MnFe3Sn2F12 (C2)

MnFe3Sn2F12 was modelled from Mn2SnF6 (P-31m) by replacing 75% of the Mn by Fe in an ordered pattern.

Structure relaxed by PBEsol in a DFT program. Also run on that structure: the hybrid HSE06.

Computing times, on virtual CPUs of a shared AMD EPYC server
Method | k-points | One run
PBEsol | 8×8×8 | 3.5 min on 6 CPUs
r2SCAN | 8×8×8 | 2.8 min on 12 CPUs
HSE06 | 5×5×5 | 3.7 min on 16 CPUs
HISS | 5×5×5 | 2.1 min on 16 CPUs
PBEsol+DMFT (w2dynamics) | 8×6×6 | not given
One run is the wall time to compute the 18-atom cell from scratch, at fixed geometry with those k-points, plus any analysis of its bands, orbitals and charges, which differs between methods. DMFT's k-points and times are for primitive cells, which can have fewer atoms, and one run covers its bands and all the iterations of its loop.

The formation energy's elemental references include antiferromagnetic fcc Mn. Bulk MnFe3Sn2F12 was computed with parallel spins. At its relaxed geometry under PBEsol, the lower of two antiparallel starts ends within 15 meV per magnetic atom, so the true order is left open. The k-mesh alone changes the proportions of a cell here by 9.1%, so axial ratios and single lattice constants are uncertain by about that much.

Method | Band gap (eV) | Formation energy (eV/atom) | Spin moment per atom (μB) | Volume per atom (Å³)
PBEsol | 0.14 | −2.020 | 0.94 | 14.26
HSE06 | 3.24 | n/a | 0.94 | n/a

The PBEsol gap is so narrow that the bands may be crossed or inverted. The hybrid HISS in a DFT program disagrees on the band gap, giving 4.60 eV. The machine-learned potential MACE-MPA-0 disagrees on the volume per atom, giving 15.61 Å³. Dynamical mean-field theory (PBEsol+DMFT in w2dynamics; U = 7.2 eV and J = 0.82 eV on Fe d; U = 6.8 eV and J = 0.76 eV on Mn d; a static U of 12 eV on F p) describes the paramagnet at 600 K. Such results depend on U and J, and a gap is typically 0.6 eV off. The paramagnet is an insulator, whose states are 96% Fe and Mn d just below the gap and 52% just above. It has a gap of about 4.4 eV and unscreened d moments of up to 4.9 μB.

At 0 K, the machine-learned potential MACE-MPA-0 finds it unstable, with imaginary vibration at the zone centre (down to 51i cm⁻¹).

The crystal is monoclinic (C2). Its primitive cell in extended XYZ format, in Å:
18
Lattice="5.3785 0 -0.0915 -2.7734 4.5366 5.3059 -2.7734 -4.5366 5.3059" pbc="T T T"
F 1.736 0.011 1.298
F 1.939 -0.025 6.397
F -2.107 -0.025 4.123
F -1.904 0.011 9.222
F 1.602 -3.082 6.433
F -1.009 1.818 6.371
F -1.772 3.079 4.12
F 0.935 -1.813 4.223
F -1.103 -1.813 6.297
F 1.603 3.079 6.4
F 0.84 1.818 4.15
F -1.77 -3.082 4.087
Fe -2.773 -1.597 5.306
Fe -0.084 3.333 5.26
Fe -0.084 -3.342 5.26
Mn -2.773 1.584 5.306
Sn -0.1 0.022 2.749
Sn -0.068 0.022 7.772